LiMgRhSn (F-43m)

LiMgRhSn was derived from LiMgPtSn (F-43m) by replacing Pt by Rh.

Method
The geometry is from PBEsol (VASP, 520 eV cutoff) under symmetry constraints. Values from the machine-learned potential PET-OMAD-S follow a separate relaxation.

Computing times, on virtual CPUs of a shared Intel Xeon server
Method | k-points | One run
PBEsol (VASP) | 11×11×11 | 31 s on 1 CPU
r2SCAN (VASP) | 11×11×11 | 85 s on 1 CPU
PET-OMAD-S | n/a | under 1 s on 1 CPU
One run is the wall time to compute the 4-atom cell from scratch, at fixed geometry with those k-points, plus any analysis of its bands, orbitals and charges, which differs between methods.

The thermal expansion is from quasi-harmonic theory to first order, for the perfect crystal. Against 85 measured crystals, PBEsol's mean coefficient was typically 8% off in insulators and 12% in metals, mostly too low, and one time in ten a quarter off or more. The phonons were computed in supercells, with k-meshes of their own and a smearing of 0.3 eV. The learned potential's expansion is only a rough guide: typically 10% off PBEsol's, and at times a third or more. A metal's electrons add a small part, which the learned potential leaves out. The heat capacity is that of harmonic phonons and any free electrons at the static lattice, with the work of expansion. Against 97 measured crystals, PBEsol's heat capacity was typically 1.5% off, and one time in ten 5% or more.

Properties
Property | PBEsol | PET-OMAD-S
Formation energy (eV/atom) | −0.544 | −0.559
Volume per atom (Å³) | 15.97 | 15.92
Mean linear thermal expansion coefficient at 300 K (10⁻⁶/K) | 14.3 | 14.6
Heat capacity at constant pressure at 300 K (J/(K·mol of atoms)) | 23.4 | 23.1

It has no band gap in PBEsol, and the states at the Fermi level are mainly Rh d.

Stability
At 0 K, PBEsol finds no imaginary vibration at the zone centre.

Structure
data_LiMgRhSn
_symmetry_space_group_name_H-M 'F-43m'
_symmetry_Int_Tables_number 216
_cell_length_a 6.345
_cell_length_b 6.345
_cell_length_c 6.345
_cell_angle_alpha 90
_cell_angle_beta 90
_cell_angle_gamma 90
loop_
_atom_site_label
_atom_site_fract_x
_atom_site_fract_y
_atom_site_fract_z
Li1 0.25 0.25 0.25
Mg1 0 0 0.5
Sn1 0 0 0
Rh1 0.25 0.25 0.75